Relaxed structures: Ge3Si4C5

In Ge3Si4C5, every Si atom was replaced by Sn or Pb. Each began in the structure of Ge3Si4C5, and the atoms and the lattice relaxed within its symmetry.

Ge3Si4C5 (P3m1), unstable to distortion according to a learned potential, relaxed in PBEsol (VASP):
{"group": "P3m1", "cell": {"a": 3.032, "c": 18.793}, "sites": [["C", "1a", 0, 0, 0.0303], ["C", "1a", 0, 0, 0.4617], ["C", "1b", "1/3", "2/3", 0.4876], ["C", "1c", "2/3", "1/3", 0.2426], ["C", "1c", "2/3", "1/3", 0.3261], ["Ge", "1b", "1/3", "2/3", 0.0705], ["Ge", "1b", "1/3", "2/3", 0.2013], ["Ge", "1c", "2/3", "1/3", 0.7021], ["Si", "1a", 0, 0, 0.3614], ["Si", "1a", 0, 0, 0.931], ["Si", "1b", "1/3", "2/3", 0.592], ["Si", "1c", "2/3", "1/3", 0.8436]]}

Ge3Sn4C5 (P3m1), unstable to distortion according to a learned potential, relaxed in PBEsol (VASP):
{"group": "P3m1", "cell": {"a": 3.147, "c": 22.28}, "sites": [["C", "1a", 0, 0, 0.064], ["C", "1a", 0, 0, 0.4534], ["C", "1b", "1/3", "2/3", 0.4745], ["C", "1c", "2/3", "1/3", 0.2414], ["C", "1c", "2/3", "1/3", 0.3075], ["Ge", "1b", "1/3", "2/3", 0.0925], ["Ge", "1b", "1/3", "2/3", 0.2043], ["Ge", "1c", "2/3", "1/3", 0.6955], ["Sn", "1a", 0, 0, 0.355], ["Sn", "1a", 0, 0, 0.9619], ["Sn", "1b", "1/3", "2/3", 0.5781], ["Sn", "1c", "2/3", "1/3", 0.8218]]}

Ge3Pb4C5 (P3m1), unstable to distortion according to a learned potential, relaxed in PBEsol (VASP):
{"group": "P3m1", "cell": {"a": 3.104, "c": 24.911}, "sites": [["C", "1a", 0, 0, 0.0608], ["C", "1a", 0, 0, 0.4819], ["C", "1b", "1/3", "2/3", 0.4842], ["C", "1c", "2/3", "1/3", 0.2249], ["C", "1c", "2/3", "1/3", 0.2795], ["Ge", "1b", "1/3", "2/3", 0.0855], ["Ge", "1b", "1/3", "2/3", 0.1876], ["Ge", "1c", "2/3", "1/3", 0.7091], ["Pb", "1a", 0, 0, 0.3475], ["Pb", "1a", 0, 0, 0.9639], ["Pb", "1b", "1/3", "2/3", 0.5962], ["Pb", "1c", "2/3", "1/3", 0.8289]]}
